Relaxed structures: Zr3TiVN5

Films of Zr3TiVN5 with (010) faces were cut to different thicknesses. Each has the bulk's composition, and bare surfaces. Indices refer to the conventional cell of the ordered crystal (Imm2). The in-plane lattice was held at the bulk's, and all atoms relaxed.

Zr3TiVN5 (Imm2), spin-polarized, not the ground state, relaxed in PBEsol:
{"group": "Imm2", "cell": {"a": 3.119, "b": 4.439, "c": 15.57}, "sites": [["N", "2a", 0, 0, 0.0064], ["N", "2a", 0, 0, 0.1998], ["N", "2a", 0, 0, 0.3945], ["N", "2a", 0, 0, 0.5998], ["N", "2a", 0, 0, 0.7997], ["Ti", "2b", 0, 0.5, 0.7976], ["V", "2b", 0, 0.5, 0.602], ["Zr", "2b", 0, 0.5, 0.0016], ["Zr", "2b", 0, 0.5, 0.1987], ["Zr", "2b", 0, 0.5, 0.3999]]}

The (010) surface of Zr3TiVN5 (Imm2), 4.4 Å film, spin-polarized, not the ground state, relaxed in r2SCAN:
20
Lattice="15.7472 0 0 0 3.1741 0 0 0 15.2192" pbc="T T F"
N 14.232 1.587 6.242
Zr 12.609 0 6.337
N 10.976 1.587 6.288
Zr 0.061 0 6.473
Zr 9.377 0 6.474
N 1.709 1.587 6.606
N 7.753 1.587 6.645
Ti 3.234 0 6.827
V 6.21 0 6.841
N 4.703 1.587 6.764
Ti 11.107 1.587 8.392
V 14.083 1.587 8.378
N 12.576 0 8.455
N 9.582 0 8.613
N 15.627 0 8.574
Zr 1.504 1.587 8.745
Zr 7.935 1.587 8.746
N 3.102 0 8.931
Zr 4.735 1.587 8.882
N 6.359 0 8.977

The (010) surface of Zr3TiVN5 (Imm2), 4.4 Å film, spin-polarized, not the ground state, relaxed in PBEsol:
20
Lattice="15.5696 0 0 0 3.1187 0 0 0 15.2192" pbc="T T F"
N 14.07 1.559 6.153
Zr 12.471 0 6.29
N 10.821 1.559 6.313
Zr 0.067 0 6.431
Zr 9.201 0 6.513
N 1.739 1.559 6.578
N 7.585 1.559 6.628
Ti 3.239 0 6.847
N 4.698 1.559 6.787
V 6.173 0 6.968
V 13.958 1.559 8.251
N 12.482 0 8.432
Ti 11.024 1.559 8.372
N 9.524 0 8.641
N 15.369 0 8.591
Zr 1.416 1.559 8.706
Zr 7.852 1.559 8.789
N 3.037 0 8.906
Zr 4.687 1.559 8.929
N 6.285 0 9.066

The (010) surface of Zr3TiVN5 (Imm2), 6.7 Å film, spin-polarized, not the ground state, relaxed in r2SCAN:
30
Lattice="15.7472 0 0 0 3.1741 0 0 0 17.4384" pbc="T T F"
N 1.666 1.587 6.416
N 7.804 1.587 6.438
N 11.01 1.587 6.427
N 4.663 1.587 6.473
N 14.199 1.587 6.451
Zr 0.044 0 6.587
V 6.238 0 6.554
Zr 9.404 0 6.569
Zr 12.601 0 6.639
Ti 3.21 0 6.667
N 3.192 0 8.719
N 6.299 0 8.719
N 9.474 0 8.719
N 12.599 0 8.719
N 15.707 0 8.719
Zr 1.634 1.587 8.719
Zr 4.762 1.587 8.719
Zr 7.829 1.587 8.719
Ti 10.945 1.587 8.719
V 14.212 1.587 8.719
Ti 3.21 0 10.771
Zr 12.601 0 10.799
Zr 0.044 0 10.851
V 6.238 0 10.884
Zr 9.404 0 10.87
N 1.666 1.587 11.023
N 4.663 1.587 10.965
N 7.804 1.587 11.001
N 11.01 1.587 11.011
N 14.199 1.587 10.988

The (010) surface of Zr3TiVN5 (Imm2), 6.7 Å film, spin-polarized, not the ground state, relaxed in PBEsol:
30
Lattice="15.5696 0 0 0 3.1187 0 0 0 17.4384" pbc="T T F"
N 1.702 1.559 6.427
N 7.617 1.559 6.444
N 14.042 1.559 6.444
N 4.711 1.559 6.471
N 10.857 1.559 6.453
Zr 0.038 0 6.601
Zr 9.271 0 6.579
Ti 3.2 0 6.68
Zr 12.465 0 6.654
V 6.16 0 6.79
N 3.123 0 8.719
N 6.224 0 8.719
N 9.405 0 8.719
N 12.467 0 8.719
N 15.479 0 8.719
Zr 1.559 1.559 8.719
Zr 4.67 1.559 8.719
Zr 7.788 1.559 8.719
Ti 10.849 1.559 8.719
V 14.071 1.559 8.719
V 6.16 0 10.648
Zr 0.038 0 10.838
Ti 3.2 0 10.758
Zr 12.465 0 10.785
Zr 9.271 0 10.86
N 1.702 1.559 11.011
N 4.711 1.559 10.968
N 7.617 1.559 10.995
N 10.857 1.559 10.986
N 14.042 1.559 10.995

The (010) surface of Zr3TiVN5 (Imm2), 8.9 Å film, spin-polarized, not the ground state, relaxed in r2SCAN:
40
Lattice="15.7472 0 0 0 3.1741 0 0 0 19.6576" pbc="T T F"
N 10.983 1.587 6.394
N 14.212 1.587 6.362
Zr 0.052 0 6.54
Zr 9.382 0 6.516
Zr 12.602 0 6.543
N 1.689 1.587 6.501
N 7.793 1.587 6.495
N 4.665 1.587 6.585
Ti 3.25 0 6.743
V 6.213 0 6.655
N 9.492 0 8.595
N 12.588 0 8.584
N 15.702 0 8.618
V 14.197 1.587 8.61
N 3.179 0 8.742
Ti 10.972 1.587 8.734
N 6.298 0 8.797
Zr 1.613 1.587 8.797
Zr 7.829 1.587 8.763
Zr 4.761 1.587 8.857
Zr 12.635 0 10.801
Ti 3.099 0 10.923
Zr 9.487 0 10.861
Zr 15.703 0 10.895
N 11.053 1.587 10.915
N 14.172 1.587 10.861
V 6.324 0 11.048
N 7.829 1.587 11.039
N 1.618 1.587 11.062
N 4.715 1.587 11.074
Ti 11.123 1.587 12.915
V 14.086 1.587 13.003
N 12.538 0 13.072
Zr 1.508 1.587 13.141
Zr 4.729 1.587 13.115
Zr 7.925 1.587 13.118
N 9.563 0 13.156
N 15.666 0 13.163
N 3.11 0 13.263
N 6.338 0 13.296

The (010) surface of Zr3TiVN5 (Imm2), 8.9 Å film, spin-polarized, not the ground state, relaxed in PBEsol (doubtful):
40
Lattice="15.5696 0 0 0 3.1187 0 0 0 19.6576" pbc="T T F"
N 14.057 1.559 6.341
N 10.831 1.559 6.41
Zr 0.068 0 6.53
Zr 9.211 0 6.522
Zr 12.46 0 6.51
N 1.726 1.559 6.508
N 7.586 1.559 6.472
N 4.702 1.559 6.619
Ti 3.263 0 6.772
V 6.166 0 6.835
V 14.045 1.559 8.538
N 9.408 0 8.627
N 12.455 0 8.562
N 15.476 0 8.638
Zr 7.751 1.559 8.744
Ti 10.87 1.559 8.666
N 3.126 0 8.816
Zr 1.56 1.559 8.773
N 6.232 0 8.897
Zr 4.704 1.559 8.892
Zr 12.489 0 10.765
N 10.911 1.559 10.841
N 14.016 1.559 10.761
Zr 9.345 0 10.885
Zr 15.536 0 10.914
Ti 3.085 0 10.992
N 1.623 1.559 11.03
N 7.691 1.559 11.02
V 6.26 0 11.12
N 4.67 1.559 11.095
V 13.95 1.559 12.823
Ti 11.048 1.559 12.885
N 12.487 0 13.038
N 9.511 0 13.149
Zr 1.426 1.559 13.135
Zr 4.675 1.559 13.147
Zr 7.852 1.559 13.127
N 3.046 0 13.247
N 15.371 0 13.186
N 6.272 0 13.317
